Relaxed structures: Cu4In3GaO8

One point defect at a time was put into Cu4In3GaO8: Cu vacancy (site 2 of 2); In vacancy (site 2 of 2). The perfect cell has 48 atoms. Its lattice was held, and the atoms relaxed.

A neutral Cu vacancy (site 2 of 2) in Cu4In3GaO8 (P-3m1), 48-atom cell, relaxed in PBEsol (VASP):
{"group": "P31m", "cell": {"a": 5.586, "c": 23.099}, "sites": [["Cu", "1a", 0, 0, 0.873], ["Cu", "2b", "1/3", "2/3", 0.3805], ["Cu", "2b", "1/3", "2/3", 0.873], ["Cu", "3c", 0, 0.3445, 0.1269], ["Cu", "3c", 0, 0.3499, 0.6191], ["Ga", "3c", 0, 0.6745, 0.499], ["In", "3c", 0, 0.6668, 0], ["In", "3c", 0, 0.6668, 0.7461], ["In", "3c", 0, 0.6729, 0.2548], ["O", "1a", 0, 0, 0.2996], ["O", "1a", 0, 0, 0.4655], ["O", "1a", 0, 0, 0.7939], ["O", "1a", 0, 0, 0.9522], ["O", "2b", "1/3", "2/3", 0.3022], ["O", "2b", "1/3", "2/3", 0.4586], ["O", "2b", "1/3", "2/3", 0.794], ["O", "2b", "1/3", "2/3", 0.9521], ["O", "3c", 0, 0.3339, 0.0477], ["O", "3c", 0, 0.3341, 0.6984], ["O", "3c", 0, 0.3435, 0.2053], ["O", "3c", 0, 0.3511, 0.5407]]}

A neutral In vacancy (site 2 of 2) in Cu4In3GaO8 (P-3m1), 48-atom cell, spin-polarized, relaxed in PBEsol (VASP):
{"group": "P-31m", "cell": {"a": 5.586, "c": 23.099}, "sites": [["Cu", "6k", 0, 0.3293, 0.3812], ["Cu", "6k", 0, 0.3659, 0.8724], ["Ga", "1b", 0, 0, 0.5], ["Ga", "2d", "1/3", "2/3", 0.5], ["In", "2c", "1/3", "2/3", 0], ["In", "2e", 0, 0, 0.2525], ["In", "4h", "1/3", "2/3", 0.2556], ["O", "6k", 0, 0.3298, 0.3022], ["O", "6k", 0, 0.3332, 0.4603], ["O", "6k", 0, 0.337, 0.7931], ["O", "6k", 0, 0.3733, 0.9479]]}
